Relaxed structures: SnCl2

Biaxial strain was applied to SnCl2 in the (100) plane. Positive strain is tensile. The atoms and the rest of the lattice relaxed, so that the only stress is the imposed one.

SnCl2 (C2/m), relaxed in LDA (SIESTA):
{"group": "C2/m", "cell": {"a": 12.009, "b": 4.119, "c": 9.113, "beta": 92.16}, "sites": [["Cl", "4i", 0.0715, 0, 0.7111], ["Cl", "4i", 0.1436, 0.5, 0.4312], ["Cl", "4i", 0.1538, 0.5, 0.0608], ["Sn", "2a", 0, 0, 0], ["Sn", "4i", 0.2319, 0.5, 0.7057]]}

SnCl2 (C2/m), -1.2% biaxial strain in the (100) plane, relaxed in r2SCAN+rVV10 (our DFT code):
{"group": "C2/m", "cell": {"a": 12.54, "b": 4.117, "c": 9.405, "beta": 91.99}, "sites": [["Cl", "4i", 0.0779, 0, 0.7184], ["Cl", "4i", 0.147, 0.5, 0.065], ["Cl", "4i", 0.1473, 0.5, 0.4379], ["Sn", "2a", 0, 0, 0], ["Sn", "4i", 0.2292, 0.5, 0.6994]]}

SnCl2 (C2/m), -1.2% biaxial strain in the (100) plane, relaxed in rVV10 (our DFT code):
{"group": "C2/m", "cell": {"a": 12.648, "b": 4.144, "c": 9.495, "beta": 92.3}, "sites": [["Cl", "4i", 0.0745, 0, 0.7181], ["Cl", "4i", 0.1454, 0.5, 0.4341], ["Cl", "4i", 0.1497, 0.5, 0.0653], ["Sn", "2a", 0, 0, 0], ["Sn", "4i", 0.2293, 0.5, 0.7004]]}

SnCl2 (C2/m), -1.2% biaxial strain in the (100) plane, relaxed in LDA (SIESTA):
{"group": "C2/m", "cell": {"a": 12.303, "b": 4.07, "c": 9.004, "beta": 92.7}, "sites": [["Cl", "4i", 0.0714, 0, 0.7092], ["Cl", "4i", 0.1454, 0.5, 0.4278], ["Cl", "4i", 0.1535, 0.5, 0.057], ["Sn", "2a", 0, 0, 0], ["Sn", "4i", 0.2296, 0.5, 0.7078]]}

SnCl2 (C2/m), +1.2% biaxial strain in the (100) plane, relaxed in r2SCAN+rVV10 (our DFT code):
{"group": "C2/m", "cell": {"a": 12.014, "b": 4.217, "c": 9.633, "beta": 91.3}, "sites": [["Cl", "4i", 0.0785, 0, 0.7215], ["Cl", "4i", 0.1443, 0.5, 0.443], ["Cl", "4i", 0.1466, 0.5, 0.0726], ["Sn", "2a", 0, 0, 0], ["Sn", "4i", 0.233, 0.5, 0.6948]]}

SnCl2 (C2/m), +1.2% biaxial strain in the (100) plane, relaxed in rVV10 (our DFT code):
{"group": "C2/m", "cell": {"a": 12.135, "b": 4.245, "c": 9.725, "beta": 91.67}, "sites": [["Cl", "4i", 0.0759, 0, 0.7221], ["Cl", "4i", 0.1423, 0.5, 0.4396], ["Cl", "4i", 0.1494, 0.5, 0.073], ["Sn", "2a", 0, 0, 0], ["Sn", "4i", 0.2337, 0.5, 0.6959]]}

SnCl2 (C2/m), +1.2% biaxial strain in the (100) plane, relaxed in LDA (SIESTA):
{"group": "C2/m", "cell": {"a": 11.7, "b": 4.168, "c": 9.221, "beta": 91.6}, "sites": [["Cl", "4i", 0.0711, 0, 0.7127], ["Cl", "4i", 0.1419, 0.5, 0.4344], ["Cl", "4i", 0.1541, 0.5, 0.0653], ["Sn", "2a", 0, 0, 0], ["Sn", "4i", 0.2345, 0.5, 0.7035]]}

SnCl2 (C2/m), +2.4% biaxial strain in the (100) plane, relaxed in r2SCAN+rVV10 (our DFT code):
{"group": "C2/m", "cell": {"a": 11.763, "b": 4.267, "c": 9.748, "beta": 91.0}, "sites": [["Cl", "4i", 0.0779, 0, 0.7223], ["Cl", "4i", 0.1434, 0.5, 0.4447], ["Cl", "4i", 0.1462, 0.5, 0.076], ["Sn", "2a", 0, 0, 0], ["Sn", "4i", 0.234, 0.5, 0.6926]]}

SnCl2 (C2/m), +2.4% biaxial strain in the (100) plane, relaxed in rVV10 (our DFT code):
{"group": "C2/m", "cell": {"a": 11.88, "b": 4.295, "c": 9.84, "beta": 91.39}, "sites": [["Cl", "4i", 0.0755, 0, 0.7233], ["Cl", "4i", 0.1413, 0.5, 0.4414], ["Cl", "4i", 0.1492, 0.5, 0.0765], ["Sn", "2a", 0, 0, 0], ["Sn", "4i", 0.2352, 0.5, 0.6937]]}

SnCl2 (C2/m), +2.4% biaxial strain in the (100) plane, relaxed in LDA (SIESTA):
{"group": "C2/m", "cell": {"a": 11.389, "b": 4.218, "c": 9.331, "beta": 91.11}, "sites": [["Cl", "4i", 0.0698, 0, 0.714], ["Cl", "4i", 0.1405, 0.5, 0.437], ["Cl", "4i", 0.1542, 0.5, 0.0703], ["Sn", "2a", 0, 0, 0], ["Sn", "4i", 0.2368, 0.5, 0.7013]]}

SnCl2 (C2/m), +2.4% biaxial strain in the (100) plane, other dimensions held, relaxed in r2SCAN+rVV10 (our DFT code):
{"group": "C2/m", "cell": {"a": 12.273, "b": 4.267, "c": 9.748, "beta": 91.68}, "sites": [["Cl", "4i", 0.0842, 0, 0.7253], ["Cl", "4i", 0.1429, 0.5, 0.0731], ["Cl", "4i", 0.1459, 0.5, 0.4444], ["Sn", "2a", 0, 0, 0], ["Sn", "4i", 0.2324, 0.5, 0.6929]]}

SnCl2 (C2/m), +2.4% biaxial strain in the (100) plane, other dimensions held, relaxed in rVV10 (our DFT code):
{"group": "C2/m", "cell": {"a": 12.389, "b": 4.295, "c": 9.841, "beta": 92.03}, "sites": [["Cl", "4i", 0.0813, 0, 0.7261], ["Cl", "4i", 0.1441, 0.5, 0.4405], ["Cl", "4i", 0.1458, 0.5, 0.0743], ["Sn", "2a", 0, 0, 0], ["Sn", "4i", 0.2333, 0.5, 0.694]]}

SnCl2 (C2/m), +2.4% biaxial strain in the (100) plane, other dimensions held, relaxed in LDA (SIESTA):
{"group": "C2/m", "cell": {"a": 12.008, "b": 4.218, "c": 9.331, "beta": 92.2}, "sites": [["Cl", "4i", 0.0768, 0, 0.7172], ["Cl", "4i", 0.1448, 0.5, 0.4344], ["Cl", "4i", 0.1511, 0.5, 0.0645], ["Sn", "2a", 0, 0, 0], ["Sn", "4i", 0.2339, 0.5, 0.7022]]}
